Relaxed structures: MnGa2S4

One point defect at a time was put into MnGa2S4: Ga vacancy (site 1 of 2); Mn-on-Ga antisite (site 1 of 2). The perfect cell has 35 atoms. Its lattice was held, and the atoms relaxed.

MnGa2S4 (I-4), spin-polarized, relaxed in PBE (GPAW):
{"group": "I-4", "cell": {"a": 5.481, "c": 10.472}, "sites": [["Ga", "2b", 0, 0, 0.5], ["Ga", "2d", 0, 0.5, 0.75], ["Mn", "2c", 0, 0.5, 0.25], ["S", "8g", 0.2412, 0.254, 0.8802]]}

A neutral Ga vacancy (site 1 of 2) in MnGa2S4 (I-4), 35-atom cell, spin-polarized, relaxed in PBE (GPAW):
{"group": "I-4", "cell": {"a": 12.256, "c": 10.472}, "sites": [["Ga", "2a", 0, 0, 0], ["Ga", "8g", 0.0941, 0.7038, 0.5034], ["Ga", "8g", 0.1015, 0.2019, 0.246], ["Mn", "2c", 0, 0.5, 0.25], ["Mn", "8g", 0.0966, 0.2031, 0.7446], ["S", "8g", 0.0469, 0.8519, 0.3719], ["S", "8g", 0.0514, 0.8492, 0.8793], ["S", "8g", 0.053, 0.3482, 0.1168], ["S", "8g", 0.0561, 0.3451, 0.6193], ["S", "8g", 0.2482, 0.2484, 0.3768]]}

A neutral Mn-on-Ga antisite (site 1 of 2) in MnGa2S4 (I-4), 35-atom cell, spin-polarized, relaxed in PBE (GPAW):
{"group": "I-4", "cell": {"a": 12.256, "c": 10.472}, "sites": [["Ga", "2a", 0, 0, 0], ["Ga", "8g", 0.0987, 0.702, 0.4991], ["Ga", "8g", 0.1003, 0.2002, 0.2491], ["Mn", "2c", 0, 0.5, 0.25], ["Mn", "2d", 0, 0.5, 0.75], ["Mn", "8g", 0.0996, 0.2013, 0.7504], ["S", "8g", 0.0462, 0.8519, 0.3774], ["S", "8g", 0.0497, 0.3516, 0.6196], ["S", "8g", 0.0509, 0.3462, 0.1194], ["S", "8g", 0.0539, 0.8493, 0.8807], ["S", "8g", 0.2458, 0.2497, 0.3799]]}
